Trigonal LaFeO3 from first principles

The starting structure is Materials Project mp-1078634.

VASP relaxed the atoms and the lattice in PBE+U, with PBE PAW potentials (O, Fe_pv, La), a 520 eV cutoff, Gaussian smearing of 0.05 eV, U = 5.3 eV on Fe d and 5×5×5 k-points along the computed cell's own vectors. r2SCAN was run once at that geometry, with no U, from the same starting spins. The spins are collinear and spin–orbit coupling is left out, so no moment has an orbital part. An atom's moment is the part within a sphere round it, so the atoms' moments needn't add up to the cell's. In a test, such moments on V to Ni lay typically 0.2 to 0.4 μB from measured ordered moments. In a test, a search of spin orders like the one below ended with antiparallel spins for three in four known antiferromagnets, and with parallel ones for seven in eight ferromagnets.

Computing times, on virtual CPUs of a shared Intel Xeon server
Method | k-points | Work | Runs | Total CPU time
PBE+U (VASP) | 5×5×5 | 1 cell of 10 atoms, relaxed | 7 | 77 min
r2SCAN (VASP) | 5×5×5 | 1 cell of 10 atoms, fixed geometry | 1 | 9.7 min
A total includes any relaxation, mostly from another method's geometry, and further runs for band edges, spin states, other properties or references, whose cells and meshes can differ.

The PBE+U formation energy is against the pure elements, each relaxed by the same method but with no U on Fe. It includes the fitted corrections of Wang et al. (2021) that the Materials Project uses: −0.687 eV for each O and −2.256 eV for each Fe. In a test on known compounds, such values lay typically 0.05 eV per atom from measured enthalpies, and over 0.18 in one case of ten. It doesn't show whether the crystal is stable against other compounds.

The crystal is trigonal (R-3c). Its 10-atom cell in JSON:
{"lattice_angstrom": [[5.5643, -0.0011, 0.0126], [2.7155, 4.8568, -0.0002], [2.7044, 1.5981, 4.5929]], "species": ["O", "O", "O", "O", "O", "O", "Fe", "Fe", "La", "La"], "fractional": [[0.8241, 0.6759, 0.25], [0.25, 0.8241, 0.6759], [0.6759, 0.25, 0.8241], [0.75, 0.1759, 0.3241], [0.3241, 0.75, 0.1759], [0.1759, 0.3241, 0.75], [0.5, 0.5, 0.5], [0.0, 0.0, 0.0], [0.75, 0.75, 0.75], [0.25, 0.25, 0.25]]}

Spin moments in μB, in the same order of atoms:
PBE+U: 0.00 0.00 0.00 0.00 0.00 0.00 4.21 −4.21 0.00 0.00
r2SCAN: 0.00 0.00 0.00 0.00 0.00 0.00 3.99 −3.99 0.00 0.00

Net spin moment of the 10-atom cell: PBE+U gives 0.00 μB, r2SCAN gives 0.00 μB
Formation energy: PBE+U gives −2.864 eV/atom
Volume: PBE+U gives 12.40 Å³ per atom

In PBE+U the state given has antiparallel spins that cancel, and a gap at the computed k-points. Its spins started with sizes of 5 μB on Fe. The crystal was first relaxed from a start with parallel spins, and two other patterns of signs were then tried at that geometry. The lower lay 204 meV per atom of Fe below the first state, so it was relaxed in its turn and is the one given. The first had parallel spins, with a net moment of 10.00 μB for this cell. An order that wasn't tried may lie lower. The relaxation kept the symmetry of the atoms and their starting spins. Any distortions of under 0.02 Å were then averaged out. The crystal started in the space group P-1 and ended in R-3c. That change may belong to this one state at 0 K, and need not be seen in a sample.